Relaxed structures: Ge3Si3N8

Shear strain was applied to Ge3Si3N8 between [010] and [001]. The strain is the decrease of the right angle between them, in hundredths of a radian. Indices refer to the conventional cell of the ordered crystal (Cc). On the hexagonal axes of the simpler crystal in which Si and Ge aren't told apart, [001] is of the type <0001> and [010] is of the type <10-10>. Only the atoms relaxed in the strained cells.

Ge3Si3N8 (Cc), relaxed in PBEsol (Quantum ESPRESSO):
{"group": "Cc", "cell": {"a": 8.031, "b": 13.838, "c": 5.778, "beta": 90.12}, "sites": [["Ge", "4a", 0.0301, 0.4559, 0.3123], ["Ge", "4a", 0.209, 0.0441, 0.5079], ["Ge", "4a", 0.3342, 0.4166, 0.0112], ["N", "4a", 0.1361, 0.4779, 0.0388], ["N", "4a", 0.1509, 0.1967, 0.0298], ["N", "4a", 0.2117, 0.1774, 0.5361], ["N", "4a", 0.3214, 0.003, 0.2568], ["N", "4a", 0.3358, 0.3387, 0.2747], ["N", "4a", 0.348, 0.338, 0.7574], ["N", "4a", 0.4956, 0.1733, 0.8562], ["N", "4a", 0.4996, 0.4919, 0.5068], ["Si", "4a", 0.1715, 0.2556, 0.3028], ["Si", "4a", 0.2953, 0.217, 0.8031], ["Si", "4a", 0.461, 0.3682, 0.5098]]}

Ge3Si3N8 (Cc), +1.5% shear strain between [010] and [001], relaxed in PBEsol (Quantum ESPRESSO):
28
Lattice="-6.9191 -0.0601 4.0155 6.919 0.0437 4.0155 0.0433 5.7784 0" pbc="T T T"
Ge -0.61 0.042 1.676
N -2.457 0.181 1.697
Ge 0.631 2.932 1.681
N 2.473 3.119 1.702
Si -2.992 1.722 2.372
Si 3.036 4.661 2.37
N 0.048 1.479 2.579
N -0.014 4.368 2.584
N -4.664 1.447 2.797
N 4.713 4.404 2.791
Si -5.094 0.016 3.702
Si 5.119 2.971 3.702
N -6.806 -0.022 4.012
N -2.386 2.031 3.981
N 6.83 2.973 4.013
N 2.433 4.96 3.98
Ge -0.594 1.797 4.261
Ge 0.647 4.685 4.254
N -0.3 0.212 5.113
N 0.333 3.104 5.104
N -4.193 0.137 5.225
N 4.224 3.076 5.228
Si -3.368 1.712 5.391
Si 3.417 4.656 5.393
Ge -1.155 0.031 6.699
N -2.221 1.556 6.714
Ge 1.177 2.96 6.701
N 2.265 4.48 6.71

Ge3Si3N8 (Cc), +3% shear strain between [010] and [001], relaxed in PBEsol (Quantum ESPRESSO):
28
Lattice="-6.9192 -0.112 4.0155 6.919 0.0956 4.0155 0.0867 5.7784 0" pbc="T T T"
Ge -0.61 0.04 1.675
N -2.459 0.158 1.692
Ge 0.652 2.931 1.684
N 2.492 3.145 1.703
Si -2.981 1.698 2.373
Si 3.069 4.687 2.368
N 0.057 1.477 2.577
N 0.009 4.365 2.59
N -4.65 1.414 2.8
N 4.748 4.438 2.788
Si -5.092 -0.016 3.701
Si 5.143 3.004 3.702
N -6.804 -0.075 4.012
N -2.373 2.011 3.98
N 6.854 3.026 4.015
N 2.466 4.979 3.979
Ge -0.578 1.797 4.265
Ge 0.684 4.684 4.25
N -0.295 0.21 5.118
N 0.359 3.106 5.101
N -4.188 0.112 5.223
N 4.25 3.102 5.229
Si -3.353 1.686 5.389
Si 3.453 4.683 5.394
Ge -1.154 0.011 6.699
N -2.211 1.54 6.716
Ge 1.199 2.981 6.702
N 2.298 4.497 6.708

Ge3Si3N8 (Cc), +4.5% shear strain between [010] and [001], relaxed in PBEsol (Quantum ESPRESSO):
28
Lattice="-6.9193 -0.1639 4.0155 6.9189 0.1475 4.0155 0.13 5.7784 0" pbc="T T T"
Ge -0.61 0.04 1.673
N -2.461 0.134 1.687
Ge 0.674 2.931 1.687
N 2.511 3.17 1.704
Si -2.97 1.673 2.373
Si 3.101 4.712 2.366
N 0.066 1.476 2.576
N 0.037 4.365 2.593
N -4.637 1.38 2.803
N 4.783 4.472 2.784
Si -5.09 -0.05 3.701
Si 5.167 3.037 3.702
N -6.802 -0.127 4.012
N -2.36 1.99 3.98
N 6.877 3.079 4.016
N 2.5 4.998 3.978
Ge 0.721 4.682 4.247
Ge -0.562 1.797 4.269
N -0.289 0.209 5.124
N 0.385 3.107 5.098
N -4.185 0.087 5.222
N 4.277 3.127 5.231
Si -3.34 1.659 5.387
Si 3.489 4.71 5.394
Ge -1.155 -0.008 6.699
N -2.201 1.523 6.717
Ge 1.221 3.001 6.704
N 2.332 4.515 6.706
